Relaxed structures from a DFT study of interstitial C in SnO2 (P42/mnm)

They can include metastable forms and reference structures, such as a clean host or a free molecule. Learned potentials proposed many of the starting structures, and made any amorphous part.

A periodic cell (CO48Sn24, charge +2), relaxed in r2SCAN:
73
Lattice="9.5187 0 0 0 9.5187 0 0 0 9.6027" pbc="T T T"
Sn 4.74 0.058 0.002
C 9.506 0.925 0.006
O 6.218 1.488 0.004
O 1.208 1.632 0.009
O 3.27 3.26 0.001
O 7.962 3.478 0.007
Sn 4.794 4.642 0
Sn 9.483 4.808 0.002
O 6.172 6.137 0.002
O 3.26 8.099 0
O 8.817 1.131 1.245
O 3.782 0.95 1.605
Sn 2.35 2.435 1.631
Sn 7.168 2.429 1.585
O 5.661 3.788 1.64
O 0.941 3.933 1.576
O 3.88 5.616 1.575
O 8.632 5.812 1.605
Sn 7.01 7.1 1.622
O 5.606 8.585 1.587
Sn 2.578 7.109 1.688
O 1.067 8.478 1.831
O 8.019 8.175 3.123
Sn 0.032 0.012 3.191
Sn 4.79 0.059 3.208
O 6.351 1.41 3.164
O 1.414 1.495 3.192
O 3.283 3.322 3.213
O 8.1 3.338 3.188
Sn 4.777 4.729 3.231
Sn 0.02 4.822 3.206
O 1.576 6.154 3.212
O 6.23 6.201 3.251
O 3.421 8.054 3.262
O 8.643 0.94 4.796
O 3.86 0.992 4.804
Sn 2.352 2.411 4.804
Sn 7.2 2.395 4.806
O 0.888 3.846 4.803
O 5.689 3.763 4.804
O 3.876 5.666 4.803
O 8.652 5.802 4.803
Sn 2.416 7.137 4.799
Sn 7.174 7.229 4.8
O 0.932 8.578 4.789
O 5.739 8.672 4.802
O 3.418 8.057 6.339
Sn 4.792 0.059 6.398
O 6.356 1.406 6.447
O 1.405 1.493 6.416
O 3.279 3.32 6.397
O 8.105 3.333 6.422
Sn 4.776 4.727 6.375
Sn 0.022 4.821 6.4
O 1.576 6.157 6.391
O 6.229 6.201 6.351
Sn 0.04 9.513 6.384
O 8.019 8.175 6.478
O 1.067 8.481 7.766
Sn 2.582 7.11 7.914
O 3.78 0.948 8.001
Sn 2.345 2.43 7.979
Sn 7.173 2.429 8.027
O 5.666 3.789 7.966
O 0.938 3.929 8.031
O 3.883 5.617 8.028
O 8.63 5.809 8
Sn 7.008 7.097 7.982
O 5.603 8.583 8.018
O 8.812 1.137 8.398
O 1.314 6.481 9.599
O 7.874 8.026 9.601
Sn 0.29 8.364 9.599

A periodic cell (CO48Sn24, charge +4), relaxed in r2SCAN:
73
Lattice="9.5187 0 0 0 9.5187 0 0 0 9.6027" pbc="T T T"
Sn 4.752 0.056 0.002
C 9.465 1.273 0.01
O 1.237 1.478 0.009
O 6.25 1.455 0.003
O 3.178 3.306 0.001
O 7.928 3.47 0.004
Sn 0.018 4.667 0.002
Sn 4.727 4.699 0.001
O 6.203 6.118 0.001
O 3.31 8.103 -0.001
O 7.745 8.206 0.001
O 8.861 1.151 1.155
O 8.753 5.97 1.466
O 3.828 0.984 1.598
Sn 7.09 2.448 1.593
O 0.881 3.817 1.606
O 5.584 3.769 1.612
O 3.919 5.678 1.611
Sn 6.949 7.118 1.626
O 0.974 8.511 1.591
O 5.553 8.572 1.613
Sn 2.407 2.429 1.67
Sn 2.611 7.176 1.678
O 8.081 3.387 3.139
O 8.02 8.173 3.104
Sn 4.792 0.079 3.224
O 1.444 1.427 3.174
O 6.398 1.389 3.172
O 3.252 3.362 3.24
Sn 4.789 4.725 3.239
Sn 0.038 4.846 3.202
O 1.568 6.194 3.172
O 6.292 6.154 3.249
Sn 0.08 9.451 3.195
O 3.328 8.154 3.27
O 8.705 0.935 4.799
O 3.896 1.042 4.803
Sn 2.331 2.398 4.801
Sn 7.263 2.402 4.805
O 5.706 3.745 4.803
O 0.865 3.837 4.803
O 3.917 5.707 4.804
O 8.679 5.821 4.802
Sn 2.431 7.112 4.8
Sn 7.183 7.231 4.801
O 0.913 8.502 4.793
O 5.713 8.636 4.803
O 3.326 8.156 6.332
Sn 4.793 0.08 6.382
O 1.439 1.43 6.432
O 6.404 1.387 6.438
O 3.252 3.361 6.364
Sn 4.792 4.723 6.366
Sn 0.039 4.846 6.402
O 1.561 6.204 6.431
O 6.295 6.153 6.356
Sn 0.086 9.443 6.394
O 8.08 3.389 6.47
O 8.022 8.171 6.5
Sn 2.407 2.43 7.936
Sn 2.614 7.175 7.923
O 3.828 0.985 8.007
Sn 7.093 2.447 8.018
O 0.883 3.82 7.999
O 5.583 3.766 7.994
O 3.919 5.676 7.991
Sn 6.948 7.118 7.979
O 0.975 8.517 8.008
O 5.551 8.572 7.992
O 8.753 5.97 8.142
O 8.859 1.157 8.473
O 1.51 6.263 9.601
Sn 0.084 7.709 9.599

A periodic cell (CO48Sn24), relaxed in r2SCAN:
73
Lattice="9.5187 0 0 0 9.5187 0 0 0 9.6027" pbc="T T T"
C 3.667 1.168 1.283
Sn 2.133 2.547 1.484
O 0.784 3.932 1.542
O 8.619 0.94 1.558
Sn 7.148 2.37 1.594
O 5.632 3.781 1.581
O 3.851 5.71 1.555
O 8.575 5.723 1.596
Sn 2.375 7.137 1.566
Sn 7.129 7.117 1.578
O 0.941 8.618 1.568
O 5.681 8.553 1.573
O 4.119 1.251 2.428
O 3.118 3.475 3.148
Sn 9.499 0.013 3.176
O 6.428 1.308 3.234
O 1.397 1.49 3.15
O 8.042 3.348 3.178
Sn 4.715 4.753 3.168
Sn 9.511 4.787 3.197
O 1.457 6.233 3.172
O 6.184 6.234 3.199
O 3.359 8.067 3.162
O 8.007 8.09 3.195
Sn 5.034 9.274 3.347
Sn 2.415 2.342 4.713
O 5.649 3.787 4.742
O 3.882 0.86 4.799
O 8.625 0.929 4.805
Sn 7.171 2.382 4.796
O 0.9 3.803 4.765
O 3.865 5.721 4.782
O 8.619 5.673 4.786
Sn 7.191 7.072 4.815
Sn 2.399 7.158 4.769
O 0.925 8.584 4.751
O 5.744 8.485 4.983
O 1.466 1.452 6.337
O 3.286 3.309 6.327
O 1.456 6.206 6.349
Sn 4.715 0.039 6.426
O 6.211 1.456 6.383
O 8.049 3.318 6.394
Sn 0.025 4.731 6.366
Sn 4.759 4.737 6.364
O 6.256 6.14 6.389
O 8.104 8.03 6.386
O 3.282 8.074 6.388
Sn 0.02 9.509 6.374
O 8.543 0.882 7.947
Sn 2.352 2.404 7.93
O 3.861 5.711 7.943
O 8.584 5.707 7.934
O 3.81 0.955 7.967
Sn 7.127 2.365 7.988
O 5.659 3.804 7.974
O 0.895 3.865 7.974
Sn 2.36 7.108 7.962
Sn 7.129 7.138 7.966
O 0.924 8.583 7.975
O 5.676 8.578 7.968
O 1.282 1.547 9.456
O 3.203 3.44 9.483
Sn 9.433 4.822 9.54
Sn 4.766 9.462 9.531
O 6.237 1.428 9.599
O 8.023 3.334 9.579
Sn 4.744 4.758 9.557
O 1.419 6.218 9.573
O 6.226 6.189 9.571
O 3.295 8.016 9.556
O 8.047 8.053 9.58
Sn 9.495 9.513 9.554

A periodic cell (CO48Sn24, charge +1, atomic moments summing to 0.8 μB), relaxed in r2SCAN:
73
Lattice="9.5187 0 0 0 9.5187 0 0 0 9.6027" pbc="T T T"
C 3.739 1.176 1.168
Sn 2.085 2.575 1.539
O 8.622 0.949 1.567
Sn 7.15 2.376 1.595
O 5.639 3.789 1.589
O 0.751 3.953 1.561
O 3.841 5.706 1.561
O 8.562 5.739 1.591
Sn 2.368 7.138 1.57
Sn 7.118 7.13 1.578
O 0.923 8.604 1.571
O 5.653 8.582 1.57
O 4.146 1.329 2.288
O 1.444 1.457 3.133
O 3.131 3.443 3.138
O 6.385 1.314 3.225
O 8.032 3.347 3.184
Sn 4.719 4.762 3.174
Sn 9.476 4.815 3.208
O 1.454 6.234 3.176
O 6.176 6.246 3.195
O 3.344 8.094 3.156
O 7.991 8.097 3.194
Sn 9.493 9.518 3.178
Sn 5.003 9.291 3.346
O 3.887 0.89 4.75
Sn 2.398 2.357 4.737
O 5.634 3.785 4.747
O 8.635 0.946 4.796
Sn 7.162 2.386 4.796
O 0.896 3.8 4.755
O 3.848 5.711 4.784
O 8.616 5.678 4.808
Sn 7.182 7.077 4.816
Sn 2.387 7.155 4.773
O 0.925 8.592 4.755
O 5.731 8.488 4.965
Sn 4.708 0.046 6.39
O 1.482 1.439 6.353
O 6.212 1.453 6.382
O 3.288 3.295 6.352
O 8.05 3.319 6.396
Sn 0.04 4.715 6.376
Sn 4.751 4.738 6.372
O 6.254 6.131 6.387
O 1.459 6.199 6.357
O 8.106 8.033 6.382
O 3.277 8.081 6.383
Sn 0.014 9.512 6.377
O 8.6 5.694 7.935
O 5.701 8.543 7.891
O 3.832 0.928 7.971
O 8.573 0.912 7.964
Sn 2.365 2.38 7.958
Sn 7.128 2.371 7.986
O 0.914 3.845 8.003
O 5.642 3.795 7.988
O 3.832 5.681 7.968
Sn 2.357 7.115 7.965
Sn 7.155 7.111 7.954
O 0.927 8.594 7.986
O 1.339 1.52 9.534
Sn 9.428 4.83 9.546
Sn 4.847 9.385 9.456
O 6.224 1.413 9.598
O 3.241 3.35 9.578
O 8.015 3.335 9.581
Sn 4.753 4.76 9.572
O 1.426 6.222 9.578
O 6.208 6.215 9.567
O 3.304 8.045 9.566
O 8.017 8.073 9.574
Sn 9.49 9.505 9.565

A periodic cell (CO96Sn48, charge +2), relaxed in r2SCAN:
145
Lattice="-9.5187 -9.5187 0 9.5187 -9.5187 0 0 -9.5187 9.6027" pbc="T T T"
C -0.036 -18.122 -0.001
O 1.188 -17.409 0.002
O -1.537 -15.572 0.002
Sn -4.688 -14.324 0
Sn 4.689 -14.326 0
Sn -0.016 -14.203 0
O -3.318 -12.798 -0.001
O -6.283 -10.956 0
O -1.486 -10.935 -0.001
O 3.303 -10.945 -0.001
Sn -4.797 -9.481 0
Sn 4.747 -9.481 0
O -3.34 -8.041 -0.001
O 1.445 -8.025 -0.001
O 6.218 -8.034 0.001
O -6.274 -6.277 0
O -1.498 -6.197 -0.001
O 3.312 -6.187 -0.001
Sn -0.059 -4.768 -0.001
O -3.379 -3.38 0
O 1.283 -3.052 -0.001
Sn 0.28 -1.163 0.001
O -0.725 -17.916 1.244
Sn -2.364 -16.602 1.575
Sn 2.325 -16.617 1.636
O -3.835 -15.203 1.633
O 0.908 -15.146 1.602
O -5.644 -13.397 1.575
O 3.807 -13.371 1.605
O -0.935 -13.296 1.613
Sn 7 -11.966 1.619
Sn -2.4 -11.86 1.602
Sn 2.384 -11.872 1.591
O -3.888 -10.423 1.596
O 0.922 -10.421 1.59
O 5.64 -10.449 1.589
O -5.78 -8.602 1.6
O -0.934 -8.57 1.595
O 3.844 -8.551 1.603
Sn -2.397 -7.134 1.606
Sn 2.379 -7.109 1.595
O -3.874 -5.701 1.605
O 0.94 -5.614 1.572
O -0.925 -3.774 1.598
Sn -6.974 -11.944 1.7
O -8.476 -10.565 1.84
O -1.503 -20.423 3.127
Sn 0.002 -19.036 3.216
O -3.205 -17.623 3.154
O 1.399 -17.561 3.204
O -6.227 -15.705 3.197
O -1.432 -15.727 3.193
O 3.277 -15.739 3.218
Sn -4.746 -14.277 3.228
Sn 4.736 -14.297 3.204
Sn -0.015 -14.231 3.204
O -7.988 -12.876 3.229
O -3.315 -12.797 3.207
O 1.452 -12.8 3.183
O 6.193 -12.836 3.247
O 3.312 -10.952 3.187
O -1.477 -10.928 3.199
Sn -4.764 -9.477 3.214
Sn 0.002 -9.505 3.183
Sn 4.763 -9.486 3.191
O -3.306 -8.048 3.211
O 1.433 -8.031 3.184
O -1.457 -6.191 3.193
Sn 0.003 -4.735 3.201
O -6.134 -10.993 3.275
O -0.921 -22.817 4.785
Sn -2.378 -21.367 4.803
Sn 2.38 -21.411 4.839
O 0.917 -19.957 4.814
O -3.823 -19.916 4.786
O -5.69 -18.077 4.787
O -0.917 -18.101 4.789
O 3.831 -18.076 4.816
Sn -2.364 -16.645 4.793
Sn 2.354 -16.638 4.824
Sn 7.157 -16.647 4.81
O -3.839 -15.225 4.804
O 0.899 -15.187 4.795
O 5.682 -15.225 4.799
O -5.686 -13.359 4.815
O 3.835 -13.36 4.788
O -0.921 -13.298 4.818
Sn 2.383 -11.896 4.762
Sn -2.38 -11.849 4.798
O -3.822 -10.397 4.816
O 0.92 -10.441 4.782
O -0.915 -8.585 4.811
Sn 2.353 -7.119 4.779
O 0.898 -5.669 4.807
O 3.383 -10.992 6.327
Sn -0.015 -23.75 6.399
O 1.451 -22.318 6.418
O 3.311 -20.47 6.414
O -1.477 -20.446 6.402
Sn -4.764 -18.996 6.388
Sn 0.002 -19.023 6.415
Sn 4.764 -19.005 6.411
O -3.308 -17.565 6.392
O 1.433 -17.549 6.417
O -6.244 -15.74 6.385
O -1.459 -15.708 6.409
O 3.293 -15.704 6.406
O 8.089 -15.731 6.412
Sn -4.785 -14.297 6.398
Sn 0.003 -14.254 6.401
Sn 4.775 -14.278 6.375
O 1.529 -12.874 6.373
O -3.326 -12.836 6.355
O 6.205 -12.797 6.394
Sn 0.007 -9.526 6.378
O 1.395 -8.043 6.4
O 6.317 -17.624 6.451
O -1.502 -10.905 6.475
O 1.043 -10.562 7.764
Sn 2.544 -11.944 7.903
O 0.907 -24.666 8.001
O 3.807 -22.889 7.998
O -0.936 -22.817 7.989
Sn -2.4 -21.379 7.999
Sn 2.384 -21.389 8.01
O 5.64 -19.969 8.013
O -3.888 -19.941 8.006
O 0.922 -19.939 8.008
O -5.782 -18.122 8.003
O -0.934 -18.088 8.004
O 3.845 -18.069 7.999
Sn -2.397 -16.652 7.996
Sn -7.196 -16.619 7.968
Sn 2.379 -16.628 8.007
Sn 7.156 -16.602 8.03
O -3.875 -15.22 7.997
O 5.685 -15.203 7.97
O 0.94 -15.133 8.03
O 3.875 -13.397 8.026
O -0.925 -13.292 8.004
Sn -2.519 -11.967 7.983
O 8.793 -17.911 8.379
O 1.456 -22.31 9.602
O 7.883 -20.581 9.602
Sn -0.006 -19.016 9.601

A periodic cell (CO96Sn48, charge +4), relaxed in r2SCAN:
145
Lattice="-9.5187 -9.5187 0 9.5187 -9.5187 0 0 -9.5187 9.6027" pbc="T T T"
C -0.08 -17.803 0.005
O 1.207 -17.6 0.005
O 3.208 -15.809 0
O -1.546 -15.616 0.002
Sn -4.739 -14.279 0
Sn 4.682 -14.338 0
Sn -0.016 -14.218 0.001
O -3.312 -12.812 0
O 1.476 -12.832 0
O -6.205 -10.97 0
O -1.489 -10.941 0
O 3.278 -10.948 0
O 7.736 -10.847 0
Sn -4.755 -9.493 0
Sn -0.01 -9.506 -0.001
Sn 4.707 -9.483 0
O -3.314 -8.06 0
O 6.215 -8.062 0.001
O 1.429 -8.012 0
O -1.55 -6.176 0
O 3.256 -6.147 0
Sn -0.008 -4.929 0
O -3.351 -3.4 0
O 1.494 -3.283 0
O -0.685 -17.932 1.148
O -0.799 -3.581 1.446
Sn -2.443 -16.588 1.579
O -3.883 -15.202 1.614
O 0.879 -15.238 1.579
O -5.634 -13.361 1.608
O 3.831 -13.367 1.607
O -0.922 -13.32 1.611
Sn -2.394 -11.877 1.602
Sn 2.378 -11.883 1.593
Sn 6.928 -11.934 1.622
O -8.569 -10.554 1.59
O 5.573 -10.457 1.598
O -3.88 -10.435 1.614
O 0.91 -10.435 1.595
O -5.748 -8.601 1.596
O -0.923 -8.559 1.602
O 3.847 -8.534 1.604
Sn -2.404 -7.15 1.616
Sn 2.38 -7.121 1.601
O -3.904 -5.739 1.601
O 0.893 -5.666 1.627
Sn 2.373 -16.628 1.665
Sn -6.939 -11.882 1.689
O -1.505 -20.426 3.102
O -3.203 -17.643 3.149
Sn 0.056 -19.118 3.205
O 1.419 -17.619 3.181
O -6.248 -15.695 3.198
O -1.438 -15.746 3.16
O 3.263 -15.73 3.241
Sn -4.747 -14.281 3.231
Sn -0.007 -14.258 3.193
Sn 4.746 -14.312 3.21
O 6.242 -12.882 3.24
O -8.003 -12.823 3.198
O -3.297 -12.816 3.211
O 1.468 -12.844 3.177
O 3.291 -10.952 3.189
O -1.479 -10.932 3.201
Sn -4.744 -9.477 3.223
Sn -0.004 -9.512 3.192
Sn 4.735 -9.484 3.202
O -3.275 -8.06 3.23
O 1.446 -8.061 3.189
O -1.478 -6.132 3.176
Sn 0.009 -4.699 3.209
O -6.192 -10.926 3.281
O -0.9 -22.805 4.789
Sn -2.376 -21.372 4.807
Sn 2.388 -21.435 4.847
O 0.912 -20.003 4.812
O -5.68 -18.064 4.795
O -0.886 -18.111 4.756
O 3.84 -18.063 4.808
Sn -2.337 -16.651 4.786
Sn 2.34 -16.651 4.831
O -3.835 -15.244 4.796
O 0.882 -15.202 4.798
O 5.685 -15.244 4.807
O -5.666 -13.351 4.816
O 3.853 -13.351 4.788
O -0.901 -13.286 4.814
Sn -2.377 -11.854 4.795
Sn 2.389 -11.917 4.755
O 0.912 -10.486 4.787
O -3.835 -10.419 4.828
O 5.684 -10.419 4.775
O -0.885 -8.594 4.846
Sn -2.336 -7.133 4.817
Sn 2.34 -7.132 4.773
O 0.881 -5.684 4.806
O 3.326 -10.926 6.321
Sn -0.007 -23.776 6.41
O 1.468 -22.362 6.426
O -1.479 -20.451 6.402
O 3.291 -20.47 6.414
Sn -4.744 -18.996 6.38
Sn -0.004 -19.03 6.409
Sn 4.735 -19.002 6.401
O -3.276 -17.579 6.373
O 1.446 -17.579 6.414
O -6.257 -15.732 6.363
O 3.271 -15.694 6.405
O 8.082 -15.748 6.444
O -1.479 -15.65 6.427
Sn -4.774 -14.313 6.393
Sn 4.773 -14.282 6.372
Sn 0.009 -14.217 6.394
O -3.277 -12.882 6.363
O 1.514 -12.822 6.405
O 6.222 -12.816 6.391
Sn 0.057 -9.603 6.394
O 1.416 -8.102 6.423
O 6.317 -17.644 6.455
O -1.505 -10.908 6.501
Sn -7.147 -16.629 7.94
Sn 2.581 -11.882 7.914
O 0.879 -24.757 8.025
O 3.831 -22.886 7.996
O -0.922 -22.84 7.993
Sn -2.393 -21.395 8.001
Sn 2.378 -21.401 8.01
O -3.88 -19.954 7.989
O 0.91 -19.953 8.006
O 5.573 -19.976 8.005
O -5.749 -18.12 8.008
O -0.923 -18.077 8
O 3.848 -18.053 8
Sn -2.404 -16.668 7.988
Sn 2.38 -16.639 8.002
Sn 7.077 -16.588 8.026
O -3.905 -15.258 8.002
O 0.893 -15.184 7.976
O 5.637 -15.202 7.99
O 3.886 -13.362 7.995
Sn -2.591 -11.934 7.981
O 0.951 -10.552 8.012
O -0.799 -13.097 8.159
O 8.834 -17.928 8.469
Sn 0.061 -11.383 9.601

A periodic cell (CO48Sn24, charge +4), relaxed in r2SCAN:
73
Lattice="9.5187 0 0 0 9.5187 0 0 0 9.6027" pbc="T T T"
O 1.502 1.485 0.013
O 3.287 3.314 0.001
O 8.045 3.25 0.043
O 1.448 6.217 0
O 6.206 6.282 0.041
O 3.233 8.045 0.012
O 6.436 1.034 0.106
O 7.811 8.497 0.107
C 7.126 0.006 0.804
O 8.151 0.692 1.493
O 6.101 8.842 1.5
O 3.887 0.932 1.571
Sn 2.379 2.422 1.613
O 0.908 3.838 1.61
O 5.639 3.894 1.599
O 8.615 5.641 1.599
O 3.826 5.693 1.609
Sn 2.351 7.108 1.611
O 0.844 8.599 1.57
Sn 7.121 2.603 1.706
Sn 7.129 6.929 1.703
O 1.373 1.436 3.141
O 3.358 8.095 3.14
O 6.189 1.531 3.187
O 3.278 3.263 3.22
Sn 0.059 4.779 3.244
Sn 4.676 4.754 3.243
O 1.455 6.269 3.219
O 8.062 8 3.188
Sn 4.713 0.117 3.255
O 8.14 3.296 3.251
O 6.113 6.239 3.251
Sn 0.021 9.413 3.256
O 8.562 0.877 4.767
O 3.79 0.96 4.829
Sn 2.3 2.367 4.813
Sn 7.145 2.377 4.828
O 5.682 3.818 4.79
O 0.913 3.853 4.832
O 3.82 5.679 4.83
O 8.567 5.714 4.79
Sn 2.433 7.163 4.811
Sn 7.106 7.157 4.83
O 0.943 8.572 4.831
O 5.686 8.654 4.767
Sn 4.755 0.027 6.388
O 1.423 1.443 6.424
O 6.26 1.439 6.447
O 3.272 3.319 6.384
O 8.073 3.35 6.386
Sn 4.763 4.701 6.401
Sn 9.487 4.836 6.402
O 1.461 6.214 6.384
O 6.178 6.183 6.385
O 3.307 8.09 6.423
O 7.99 8.094 6.449
Sn 9.493 9.508 6.388
O 3.844 1.029 7.962
O 8.656 0.951 8.029
Sn 7.233 2.42 7.96
Sn 2.35 2.455 7.971
O 0.857 3.848 7.993
O 3.874 5.685 7.994
Sn 2.379 7.078 7.97
Sn 7.012 7.113 7.957
O 0.889 8.507 7.962
O 5.59 8.582 8.028
O 5.689 3.768 8.072
O 8.559 5.764 8.074
Sn 0.205 0.009 9.509
Sn 4.526 0.007 9.509
Sn 0.026 4.752 9.6
Sn 4.71 4.781 9.599

A periodic cell (CO96Sn48, charge +4), relaxed in r2SCAN:
145
Lattice="-9.5187 -9.5187 0 9.5187 -9.5187 0 0 -9.5187 9.6027" pbc="T T T"
O -1.45 -15.705 0.007
O -3.29 -12.736 0.029
O -6.216 -11.043 0.015
Sn 4.758 -9.507 0.005
O 1.456 -7.997 0.015
O 6.205 -8.04 0.01
O -1.471 -6.303 0.029
O 3.297 -6.196 0.004
Sn 0.004 -4.757 0.005
Sn 4.754 -4.763 0.005
O -3.311 -3.333 0.007
O 1.461 -3.325 0.004
O -1.446 -1.48 0.01
Sn 0.001 -0.014 0.005
O -1.686 -10.537 0.1
O -3.076 -8.502 0.1
C -2.38 -9.52 0.8
O -3.396 -10.213 1.499
O -1.365 -8.826 1.496
O -0.901 -18.104 1.591
Sn -2.367 -16.657 1.597
Sn 2.376 -16.654 1.598
O -3.802 -15.151 1.611
O 0.943 -15.198 1.599
O -0.854 -13.353 1.587
O 3.815 -13.359 1.598
O -5.664 -13.345 1.607
Sn -7.155 -11.928 1.612
Sn 2.383 -11.904 1.597
Sn 7.126 -11.9 1.597
O -8.567 -10.451 1.595
O 5.659 -10.453 1.592
O 0.835 -10.43 1.573
O -5.595 -8.608 1.573
O 3.807 -8.588 1.595
Sn 2.394 -7.111 1.612
O -3.906 -5.685 1.586
O 0.903 -5.694 1.607
O -0.958 -3.888 1.611
Sn -2.371 -12.119 1.706
Sn -2.39 -6.919 1.706
O -1.448 -20.499 3.181
Sn 0.01 -19.046 3.179
O -3.313 -17.577 3.181
O 1.498 -17.612 3.189
O 3.323 -15.766 3.197
O -6.253 -15.746 3.219
O -1.445 -15.72 3.188
Sn -4.795 -14.313 3.221
Sn 0.039 -14.301 3.22
Sn 4.72 -14.257 3.219
O -8.027 -12.811 3.219
O 1.435 -12.791 3.197
O 6.203 -12.837 3.187
O -6.111 -10.969 3.152
O -1.448 -11.04 3.2
O 3.26 -10.945 3.189
Sn 4.748 -9.51 3.179
O 1.351 -8.07 3.153
O -3.312 -7.999 3.2
Sn 0.035 -4.726 3.222
O -3.381 -12.801 3.263
Sn 0.024 -9.621 3.276
Sn -4.784 -9.418 3.276
O -1.379 -6.239 3.263
O -0.928 -22.845 4.799
O 0.952 -19.97 4.775
O -0.913 -18.119 4.773
Sn -2.373 -16.675 4.765
Sn 2.363 -16.658 4.807
O -8.606 -15.191 4.816
O -3.832 -15.231 4.798
O 0.938 -15.202 4.811
O 5.692 -15.202 4.789
O -5.673 -13.366 4.815
O -0.933 -13.355 4.79
O 3.821 -13.356 4.811
Sn -7.087 -11.884 4.803
Sn 2.396 -11.9 4.807
Sn 7.132 -11.882 4.765
O -3.805 -10.395 4.791
O 5.671 -10.439 4.773
O -0.955 -8.644 4.791
O 3.805 -8.588 4.775
Sn 2.326 -7.155 4.804
O 3.831 -18.088 4.856
Sn 7.15 -16.655 4.857
Sn -2.391 -11.903 4.857
O 0.928 -10.469 4.856
Sn -4.764 -19.027 6.347
Sn 0.003 -19.049 6.348
O -1.432 -15.73 6.349
O 6.19 -12.828 6.349
Sn -0.016 -23.745 6.401
O 1.467 -22.332 6.388
O -1.506 -20.462 6.414
O 3.331 -20.49 6.406
Sn 4.776 -19.032 6.439
O -3.254 -17.615 6.414
O 1.457 -17.593 6.415
O 6.22 -17.571 6.431
O -6.228 -15.744 6.388
O 3.301 -15.72 6.394
O 8.069 -15.705 6.43
Sn -4.745 -14.331 6.401
Sn 0 -14.263 6.397
Sn 4.758 -14.295 6.397
O -3.311 -12.853 6.43
O 1.457 -12.839 6.394
O -1.461 -10.986 6.431
O 3.302 -10.966 6.415
Sn -0.018 -9.526 6.44
O 1.427 -8.068 6.406
Sn -2.482 -21.441 7.929
O 0.899 -20.042 7.942
O -5.66 -18.035 7.941
Sn -2.28 -16.635 7.929
O 0.911 -24.685 7.985
O 3.847 -22.91 7.985
Sn 2.413 -21.453 7.983
O -3.903 -19.972 8.005
O 5.677 -19.971 8.024
O -0.858 -18.104 8.005
O 3.822 -18.102 8.017
O 8.6 -18.105 8.024
Sn -7.174 -16.623 7.983
Sn 2.4 -16.62 7.985
Sn 7.147 -16.648 8.026
O 0.891 -15.224 8.008
O 5.712 -15.16 8.015
O -0.953 -13.397 8.015
O 3.867 -13.334 8.008
Sn -2.389 -11.91 8.026
Sn 2.357 -11.938 7.985
O 0.937 -10.456 8.017
O -0.929 -22.767 8.053
O -3.831 -15.308 8.052
Sn -4.981 -19.047 9.498
Sn 0.22 -19.029 9.498
Sn 0.029 -23.813 9.592
Sn 4.729 -23.782 9.592
O 1.447 -22.323 9.597
O 3.25 -20.459 9.594
O -8.01 -17.617 9.594
O -6.208 -15.753 9.598

A periodic cell (CO48Sn24, charge +1, net moment 1 μB), relaxed in HSE06:
73
Lattice="9.5187 0 0 0 9.5187 0 0 0 9.6027" pbc="T T T"
Sn 4.747 0.06 0.002
C 9.503 0.948 0.004
O 6.216 1.498 0.002
O 1.2 1.671 0.006
O 3.273 3.258 0.001
O 7.959 3.484 0.004
Sn 4.79 4.659 0.002
Sn 9.478 4.813 0.002
O 6.166 6.152 0.001
O 1.302 6.496 0
O 3.268 8.092 0.001
O 8.814 1.157 1.232
O 3.784 0.946 1.603
Sn 2.354 2.437 1.633
Sn 7.167 2.438 1.58
O 5.663 3.801 1.631
O 0.948 3.941 1.575
O 3.873 5.617 1.58
O 8.615 5.777 1.617
Sn 7.022 7.091 1.622
O 5.623 8.591 1.583
Sn 2.57 7.105 1.687
O 1.058 8.469 1.83
O 8.021 8.156 3.13
Sn 0.03 0.001 3.204
Sn 4.793 0.058 3.204
O 6.339 1.424 3.158
O 1.419 1.491 3.19
O 3.288 3.318 3.214
O 8.103 3.326 3.187
Sn 4.779 4.726 3.231
Sn 0.02 4.815 3.206
O 1.567 6.165 3.215
O 6.216 6.207 3.246
O 3.417 8.05 3.257
O 8.639 0.935 4.799
O 3.864 0.98 4.804
Sn 2.362 2.405 4.803
Sn 7.201 2.39 4.803
O 0.899 3.847 4.802
O 5.7 3.772 4.803
O 3.874 5.658 4.804
O 8.642 5.778 4.804
Sn 2.415 7.133 4.801
Sn 7.167 7.214 4.801
O 0.942 8.582 4.793
O 5.735 8.67 4.801
O 3.416 8.052 6.345
Sn 4.794 0.058 6.401
O 1.417 1.49 6.415
O 3.287 3.317 6.394
O 8.105 3.323 6.422
Sn 4.778 4.726 6.376
Sn 0.02 4.815 6.4
O 1.564 6.168 6.389
O 6.215 6.206 6.358
Sn 0.036 9.51 6.383
O 6.342 1.423 6.451
O 8.022 8.152 6.47
O 1.06 8.473 7.771
Sn 2.572 7.107 7.917
O 3.782 0.945 8.005
Sn 2.351 2.434 7.975
Sn 7.168 2.439 8.03
O 5.665 3.802 7.974
O 0.947 3.94 8.029
O 3.873 5.617 8.028
O 8.614 5.775 7.99
Sn 7.02 7.09 7.981
O 5.622 8.591 8.019
O 8.813 1.168 8.399
O 7.914 7.975 9.602
Sn 0.3 8.388 9.601
